Orthorhombic NbClBr3 from first principles

This crystal was built from VClBr3 (Pmn21) by replacing V by Nb.

r2SCAN+D3(BJ): meta-GGA DFT (our DFT code), gave the structure
HSE06+D3(BJ): hybrid DFT (our DFT code), relaxed for itself
rVV10: plane-wave DFT (our DFT code), relaxed for itself

Computing times, on virtual CPUs of a shared AMD EPYC server
Method | k-points | One run
r2SCAN+D3(BJ) (our DFT code) | 4×5×5 | 72 s on 1 CPU
rVV10 (our DFT code) | 4×5×5 | 47 s on 1 CPU
MS-PBEl (VASP) | 4×5×5 | not given
r2SCAN (our DFT code) | 4×5×5 | 32 s on 1 CPU
HSE06+D3(BJ) (our DFT code) | 4×5×5 | 64 s on 4 CPUs
PBEsol+DMFT (w2dynamics) | 6×6×6 | not given
One run is the wall time to compute the 10-atom cell from scratch, at fixed geometry with those k-points, plus any analysis of its bands, orbitals and charges, which differs between methods. DMFT's k-points and times are for primitive cells, which can have fewer atoms, and one run covers its bands and all the iterations of its loop.

An atom moved by 1.2 Å as the cell relaxed, so its bonds may not be those that it was built with. The formation energy's elemental references include the Br2 molecule. HSE06+D3(BJ) (our DFT code): In tests on layered crystals, this functional made a layer's own lattice about 1% too small, and put the layers about 3% too close. HSE06+D3(BJ) tends to make a metal's bands too wide and its moments too large, so a GGA is often nearer to measurement. The density of states is a broadened average over interpolated bands, and can be 20% or more from the value at the Fermi level itself.

The crystal is orthorhombic (Pmn21). Its primitive cell in POSCAR format:
NbClBr3
1.0
7.3303 0 0
0 6.4694 0
0 0 5.9305
Cl Nb Br
2 2 6
Direct
0 0.2881 0.1283
0.5 0.7119 0.6283
0 0.9991 0.9004
0.5 0.0009 0.4004
0 0.6882 0.6641
0.5 0.3118 0.1641
0.2511 0.82 0.1503
0.2489 0.18 0.6503
0.7489 0.82 0.1503
0.7511 0.18 0.6503

Property | r2SCAN+D3(BJ) | HSE06+D3(BJ) | rVV10
Formation energy (eV/atom) | −1.232 | −1.111 | −1.191
Volume per atom (Å³) | 28.12 | 26.91 | 28.24
Bulk modulus (GPa) | n/a | 23 | 23
Density of states at E_F (states/eV per atom) | 0.60 | 0.37 | 0.83
Shear modulus (GPa) | n/a | 13 | 11
Highest phonon at Γ (cm⁻¹) | 374 | 384 | 352

It has no band gap in r2SCAN+D3(BJ), and the states at the Fermi level are mainly Nb d. It has none in HSE06+D3(BJ) either. Dynamical mean-field theory (PBEsol+DMFT in w2dynamics; U = 3.1 eV and J = 0.48 eV on Nb d; a static U of 3 eV on Br p and 4 eV on Cl p) describes the paramagnet at 600 K. Such results depend on U and J, and some true Mott insulators stay metals. The paramagnet is a metal whose quasiparticles are damped, so its mass enhancement is rough. It has a mass enhancement of 2.4 and unscreened d moments of up to 0.8 μB.

At 0 K, r2SCAN+D3(BJ) finds no imaginary vibration at the zone centre.